Relaxed structures: HgWO4

In HgWO4, a fraction x of the W atoms was replaced by Mo. Every composition used one cell of 12 atoms with 2 of these sites, and the atoms and the lattice relaxed.

Hg2MoWO8 (C2), relaxed in PBEsol (doubtful: two programs disagree under PBEsol):
{"group": "C2", "cell": {"a": 11.278, "b": 6.082, "c": 5.142, "beta": 112.5}, "sites": [["Hg", "4c", 0.2497, 0.2515, 0.7519], ["Mo", "2a", 0, 0.1896, 0], ["O", "4c", 0.0964, 0.0907, 0.779], ["O", "4c", 0.0975, 0.9087, 0.2814], ["O", "4c", 0.1158, 0.6346, 0.7248], ["O", "4c", 0.1158, 0.3631, 0.2205], ["W", "2b", 0, 0.8131, 0.5]]}

Hg2MoWO8 (C2), relaxed in r2SCAN+D3(BJ):
{"group": "C2", "cell": {"a": 11.342, "b": 6.037, "c": 5.122, "beta": 112.42}, "sites": [["Hg", "4c", 0.2497, 0.2516, 0.752], ["Mo", "2a", 0, 0.1922, 0], ["O", "4c", 0.0965, 0.0907, 0.7811], ["O", "4c", 0.0976, 0.9084, 0.2839], ["O", "4c", 0.1146, 0.6317, 0.7256], ["O", "4c", 0.1147, 0.3662, 0.2216], ["W", "2b", 0, 0.8107, 0.5]]}
